Relaxed structures: HfOS

In HfOS, every S atom was replaced by Se or Te. Each began in the structure of HfOS, and the atoms and the lattice relaxed within its symmetry.

HfOS (P4/nmm), relaxed in MS0 (VASP):
{"group": "P4/nmm", "origin": 2, "cell": {"a": 3.554, "c": 6.31}, "sites": [["Hf", "2c", 0.25, 0.25, 0.8038], ["O", "2a", 0.25, 0.75, 0], ["S", "2c", 0.25, 0.25, 0.3724]]}

HfOS (P4/nmm), relaxed in LDA (SIESTA):
{"group": "P4/nmm", "origin": 2, "cell": {"a": 3.515, "c": 6.243}, "sites": [["Hf", "2c", 0.25, 0.25, 0.8024], ["O", "2a", 0.25, 0.75, 0], ["S", "2c", 0.25, 0.25, 0.373]]}

HfOSe (P4/nmm), relaxed in MS0 (VASP):
{"group": "P4/nmm", "origin": 2, "cell": {"a": 3.627, "c": 6.591}, "sites": [["Hf", "2c", 0.25, 0.25, 0.8152], ["O", "2a", 0.25, 0.75, 0], ["Se", "2c", 0.25, 0.25, 0.3712]]}

HfOSe (P4/nmm), relaxed in LDA (SIESTA):
{"group": "P4/nmm", "origin": 2, "cell": {"a": 3.596, "c": 6.525}, "sites": [["Hf", "2c", 0.25, 0.25, 0.8148], ["O", "2a", 0.25, 0.75, 0], ["Se", "2c", 0.25, 0.25, 0.3696]]}

HfOTe (P4/nmm), relaxed in MS0 (VASP):
{"group": "P4/nmm", "origin": 2, "cell": {"a": 3.605, "c": 9.437}, "sites": [["Hf", "2c", 0.25, 0.25, 0.8745], ["O", "2a", 0.25, 0.75, 0], ["Te", "2c", 0.25, 0.25, 0.3014]]}

HfOSe (P4/nmm), held on the lattice of HfOS, relaxed in MS0 (VASP):
{"group": "P4/nmm", "origin": 2, "cell": {"a": 3.554, "c": 6.31}, "sites": [["Hf", "2c", 0.25, 0.25, 0.8105], ["O", "2a", 0.25, 0.75, 0], ["Se", "2c", 0.25, 0.25, 0.3744]]}
